Computed properties of SrCuCd2F8 (Cmmm)

SrCuCd2F8 was derived from SrCuCo2F8 (Cmmm) by replacing Co by Fe, then replacing Fe by Cd.

How was it computed?
We optimised the atoms and lattice with plane-wave r2SCAN in VASP, keeping the symmetry. We then ran the hybrid HSE06 (VASP) on the result. For comparison we relaxed it with PBEsol (VASP).

Computing times, on virtual CPUs of a shared Intel Xeon server
Method | k-points | One run
r2SCAN (VASP) | 7×7×6 | not given
PBEsol (VASP) | 7×7×6 | not given
HSE06 (VASP) | 4×4×3 | not given
PBEsol+DMFT (w2dynamics) | 8×8×6 | 12 min on 8 CPUs
One run is the wall time to compute the 12-atom cell from scratch, at fixed geometry with those k-points, plus any analysis of its bands, orbitals and charges, which differs between methods. DMFT's k-points and times are for primitive cells, which can have fewer atoms, and one run covers its bands and all the iterations of its loop.

The spins were started parallel, and another order may lie lower.

Where are the atoms?
data_SrCuCd2F8
_symmetry_space_group_name_H-M 'Cmmm'
_symmetry_Int_Tables_number 65
_cell_length_a 7.145
_cell_length_b 7.46
_cell_length_c 6.913
_cell_angle_alpha 90
_cell_angle_beta 90
_cell_angle_gamma 90
loop_
_atom_site_label
_atom_site_fract_x
_atom_site_fract_y
_atom_site_fract_z
F1 0 0.3218 0
F2 0 0.2972 0.5
F3 0.1856 0 0.2914
Cd1 0 0.5 0.2664
Cu1 0 0 0.5
Sr1 0 0 0

What does the calculation predict?
Property | Method and value
Band gap (eV) | r2SCAN gives 1.00, HSE06 gives 4.34, PBEsol gives 0.15
Formation energy (eV/atom) | r2SCAN gives −2.682, PBEsol gives −2.374
Spin moment per atom (μB) | r2SCAN gives 0.08, HSE06 gives 0.08, PBEsol gives 0.08
Volume per atom (Å³) | r2SCAN gives 15.35, PBEsol gives 15.32

In r2SCAN the valence edge is mainly Cu d; the conduction edge is mainly Cu d. r2SCAN in the program GPAW has no result, as it failed a test of convergence. The Bethe-Salpeter method HSE06+BSE in the program VASP has no result, as its attraction between an electron and a hole came out nearly as large as the gap, or larger. Dynamical mean-field theory (PBEsol+DMFT in w2dynamics; U = 9.4 eV and J = 0.98 eV on Cu d; a static U of 12 eV on F p) describes the paramagnet at 600 K. Such results depend on U and J, and a gap is typically 0.6 eV off. The paramagnet is an insulator, whose states are 80% Cu d just below the gap and 71% just above. It has a gap of about 5.9 eV and unscreened d moments of up to 1.0 μB.

What is known of its stability?
At 0 K, the machine-learned potential MACE-MPA-0 finds no imaginary vibration in a supercell of 48 atoms.